Relaxed structures: YCo4B

In YCo4B, every Y atom was replaced by Nd or Lu. Each began in the structure of YCo4B, and the atoms and the lattice relaxed within its symmetry.

YCo4B (P6/mmm), spin-polarized, relaxed in r2SCAN (VASP) (doubtful):
{"group": "P6/mmm", "cell": {"a": 5.019, "c": 6.735}, "sites": [["B", "2d", "1/3", "2/3", 0.5], ["Co", "2c", "1/3", "2/3", 0], ["Co", "6i", 0, 0.5, 0.2859], ["Y", "1a", 0, 0, 0], ["Y", "1b", 0, 0, 0.5]]}

LuCo4B (P6/mmm), spin-polarized, unstable to distortion according to a learned potential, relaxed in PBEsol (VASP):
{"group": "P6/mmm", "cell": {"a": 4.87, "c": 6.754}, "sites": [["B", "2d", "1/3", "2/3", 0.5], ["Co", "2c", "1/3", "2/3", 0], ["Co", "6i", 0, 0.5, 0.2854], ["Lu", "1a", 0, 0, 0], ["Lu", "1b", 0, 0, 0.5]]}

LuCo4B (P6/mmm), spin-polarized, unstable to distortion according to a learned potential, relaxed in r2SCAN (VASP) (doubtful):
{"group": "P6/mmm", "cell": {"a": 4.958, "c": 6.729}, "sites": [["B", "2d", "1/3", "2/3", 0.5], ["Co", "2c", "1/3", "2/3", 0], ["Co", "6i", 0, 0.5, 0.2854], ["Lu", "1a", 0, 0, 0], ["Lu", "1b", 0, 0, 0.5]]}

LuCo4B (P6/mmm), held on the lattice of YCo4B, spin-polarized, relaxed in PBEsol (VASP):
{"group": "P6/mmm", "cell": {"a": 4.926, "c": 6.754}, "sites": [["B", "2d", "1/3", "2/3", 0.5], ["Co", "2c", "1/3", "2/3", 0], ["Co", "6i", 0, 0.5, 0.2865], ["Lu", "1a", 0, 0, 0], ["Lu", "1b", 0, 0, 0.5]]}
